Crystal record: PbB2GeO6 (R-3)

The starting structure is that of GaBO3 (R-3c), with Ga replaced by equal parts of Pb and Ge in one ordered arrangement.

How was it computed?
The geometry is from PBEsol (GPAW, 800 eV cutoff) under symmetry constraints. Single-point runs followed with the hybrid HSE06@PBE (GPAW). Values from the machine-learned potential SevenNet-0 follow a separate relaxation.

Computing times, on virtual CPUs of a shared server
Method | k-points | One run
PBEsol (GPAW) | 6×6×6 | 3.8 min on 2 CPUs
r2SCAN (VASP) | 6×6×6 | not given
HSE06@PBE (GPAW) | 4×4×4 | 4 min on 4 CPUs
SevenNet-0 | n/a | under 1 s on 1 CPU
One run is the wall time to compute the 10-atom cell from scratch, at fixed geometry with those k-points, plus any analysis of its bands, orbitals and charges, which differs between methods.

The HSE06@PBE k-mesh misses a band edge, which was reached by a step of 0.12 eV along the PBEsol bands. Spin-orbit coupling is left out of the properties listed below, though the crystal holds Pb.

Where are the atoms?
The crystal is trigonal (R-3). Its primitive cell in JSON:
{"lattice_angstrom": [[2.403, 1.3874, -5.5154], [0.0, -2.7748, -5.5154], [-2.403, 1.3874, -5.5154]], "species": ["B", "B", "O", "O", "O", "O", "O", "O", "Ge", "Pb"], "fractional": [[0.2285, 0.2285, 0.2285], [0.7715, 0.7715, 0.7715], [0.9213, 0.4857, 0.2936], [0.2936, 0.9213, 0.4857], [0.4857, 0.2936, 0.9213], [0.7064, 0.0787, 0.5143], [0.5143, 0.7064, 0.0787], [0.0787, 0.5143, 0.7064], [0.5, 0.5, 0.5], [0.0, 0.0, 0.0]]}

What does the calculation predict?
Band gap (eV): PBEsol gives 3.60, HSE06@PBE gives 5.13
Formation energy (eV/atom): PBEsol gives −2.005, SevenNet-0 gives −1.998
Volume per atom (Å³): PBEsol gives 11.03, SevenNet-0 gives 11.42
Bulk modulus (GPa): PBEsol gives 133, SevenNet-0 gives 116

In PBEsol the gap is indirect; the valence edge is mainly O p.

What is known of its stability?
At 0 K, PBEsol finds no imaginary vibration at the zone centre.